Tetragonal Rh2IrPt from first principles

Rh2IrPt was modelled from Ru2IrPt (P4/mmm; itself made from Pt by substitution) by replacing Ru by Rh.

Method
PBEsol: plane-wave DFT, gave the structure
PET-OMat-S: machine-learned potential, relaxed for itself

Computing times, on virtual CPUs of a shared Intel Xeon (Granite Rapids) server
Method | k-points | One run
PBEsol | 10×10×9 | 45 s on 1 CPU
r2SCAN | 10×10×9 | 43 s on 1 CPU
PET-OMat-S | n/a | 1 s on 1 CPU
One run is the wall time to compute the 4-atom cell from scratch, at fixed geometry with those k-points, plus any analysis of its bands, orbitals and charges, which differs between methods.

The plasma energy is the unscreened one, from the bands' slopes on the Fermi surface, which was sampled on a fine grid of its own, and not on the k-mesh. It is not the plasmon's energy, which is shifted by transitions between bands. Among metals that have been measured, Drude fits to optical data mostly come within 10% of such values for simple and noble metals. They are up to about 40% lower for transition metals and their compounds, and lower still for strongly correlated ones. The mean over directions is a root mean square. Spin-orbit coupling can matter with Ir and Pt: in tests on metals with 5d elements, it lowered the plasma energy by 5% typically and 17% at most. The resistivity is only the part that phonons cause in a perfect, ordered crystal, by the Boltzmann equation with harmonic phonons and no thermal expansion. In tests, half of 39 compounds measured 1.2 to 2 times PBEsol's, in part from their defects. A third measured more, carbides often several times as much, and a few somewhat less. Spin-orbit coupling is left out, and can matter with Ir or Pt: in tests with Ta, W, Re, Ir and Pt, leaving it out put the resistivity 4 to 36% low. The mean over directions is the inverse of the mean conductivity, and is near a polycrystal's value.

Structure
The crystal is tetragonal (P4/mmm). Its primitive cell in POSCAR format:
Rh2IrPt
1.0
3.8264 0 0
0 3.8264 0
0 0 3.8238
Rh Ir Pt
2 1 1
Direct
0 0.5 0.5
0.5 0 0.5
0 0 0
0.5 0.5 0

Properties
Property | PBEsol | PET-OMat-S
Formation energy (eV/atom) | 0.009 | 0.001
Volume per atom (Å³) | 14.00 | 14.52
Resistivity from phonons at 300 K (mean over directions), in μΩ cm | 6.65 | n/a
Drude plasma energy (mean over directions), in eV | 8.86 | n/a

It has no band gap in PBEsol, and the states at the Fermi level are mainly Rh d and Ir d.

Stability
At 0 K, PBEsol finds no imaginary vibration in a supercell of 108 atoms.